Magnetic moments of BaCdFe4O8 (Imm2)

The starting structure is that of BaCaGa4O8 (Imm2), with Ga replaced by Fe, and Ca replaced by Cd.

VASP relaxed the atoms and the lattice in PBE+U, with PBE PAW potentials (O, Fe_pv, Cd, Ba_sv_GW), a 520 eV cutoff, Gaussian smearing of 0.05 eV, U = 5.3 eV on Fe d and 4×3×3 k-points along the computed cell's own vectors. r2SCAN was run once at that geometry, with no U, from the same starting spins. The spins are collinear and spin–orbit coupling is left out, so no moment has an orbital part. An atom's moment is the part within a sphere round it, so the atoms' moments needn't add up to the cell's. In a test, such moments on V to Ni lay typically 0.2 to 0.4 μB from measured ordered moments. In a test, a search of spin orders like the one below ended with antiparallel spins for three in four known antiferromagnets, and with parallel ones for seven in eight ferromagnets.

Computing times, on virtual CPUs of a shared server
Method | k-points | Work | Runs | Total CPU time
PBE+U (VASP) | 4×3×3 | 1 cell of 28 atoms, relaxed | 8 | 5.5 h
r2SCAN (VASP) | 4×3×3 | 1 cell of 28 atoms, fixed geometry | 1 | 1.7 h
A total includes any relaxation, mostly from another method's geometry, and further runs for band edges, spin states, other properties or references, whose cells and meshes can differ.

The PBE+U formation energy is against the pure elements, each relaxed by the same method but with no U on Fe. It includes the fitted corrections of Wang et al. (2021) that the Materials Project uses: −0.687 eV for each O and −2.256 eV for each Fe. In a test on known compounds, such values lay typically 0.05 eV per atom from measured enthalpies, and over 0.18 in one case of ten. It doesn't show whether the crystal is stable against other compounds.

The crystal is orthorhombic (Imm2). Its 28-atom cell in JSON:
{"lattice_angstrom": [[0.0, 0.0, -5.2367], [8.281, 0.0, 0.0], [0.0, -9.3873, 0.0]], "species": ["O", "O", "O", "O", "O", "O", "O", "O", "O", "O", "O", "O", "O", "O", "O", "O", "Fe", "Fe", "Fe", "Fe", "Fe", "Fe", "Fe", "Fe", "Cd", "Cd", "Ba", "Ba"], "fractional": [[0.8996, 0.2943, 0.8383], [0.3996, 0.2057, 0.6617], [0.9335, 0.3205, 0.5], [0.4335, 0.1795, 0.0], [0.3996, 0.7943, 0.6617], [0.8996, 0.7057, 0.8383], [0.9081, 0.0, 0.6669], [0.9081, 0.0, 0.3331], [0.3996, 0.7943, 0.3383], [0.8996, 0.7057, 0.1617], [0.4335, 0.8205, 0.0], [0.9335, 0.6795, 0.5], [0.8996, 0.2943, 0.1617], [0.3996, 0.2057, 0.3383], [0.4081, 0.5, 0.1669], [0.4081, 0.5, 0.8331], [0.0368, 0.2121, 0.3346], [0.0368, 0.2121, 0.6654], [0.5368, 0.2879, 0.1654], [0.5368, 0.2879, 0.8346], [0.5368, 0.7121, 0.8346], [0.5368, 0.7121, 0.1654], [0.0368, 0.7879, 0.6654], [0.0368, 0.7879, 0.3346], [0.5595, 0.0, 0.5], [0.0595, 0.5, 0.0], [0.9924, 0.0, 0.0], [0.4924, 0.5, 0.5]]}

Spin moments in μB, in the same order of atoms:
PBE+U: 0.01 −0.01 0.00 0.00 0.01 −0.01 0.00 0.00 −0.01 0.01 0.00 0.00 −0.01 0.01 0.00 0.00 4.12 −4.12 −4.12 4.12 −4.12 4.12 4.12 −4.12 0.00 0.00 0.00 0.00
r2SCAN: 0.01 −0.01 0.00 0.00 0.01 −0.01 0.00 0.00 −0.01 0.01 0.00 0.00 −0.01 0.01 0.00 0.00 3.84 −3.84 −3.84 3.84 −3.84 3.84 3.84 −3.84 0.00 0.00 0.00 0.00

Net spin moment of the 28-atom cell: PBE+U gives 0.00 μB, r2SCAN gives 0.00 μB
Formation energy: PBE+U gives −1.855 eV/atom
Volume: PBE+U gives 14.54 Å³ per atom

In PBE+U the state given has antiparallel spins that cancel, and a gap at the computed k-points. Its spins started with sizes of 5 μB on Fe. The cell was doubled to hold this order. The crystal was first relaxed from a start with parallel spins, and two other patterns of signs were then tried at that geometry. The lower lay 236 meV per atom of Fe below the first state, so it was relaxed in its turn and is the one given. The first had parallel spins, with a net moment of 40.01 μB for this cell. An order that wasn't tried may lie lower. The relaxation kept the symmetry of the atoms and their starting spins. Any distortions of under 0.02 Å were then averaged out.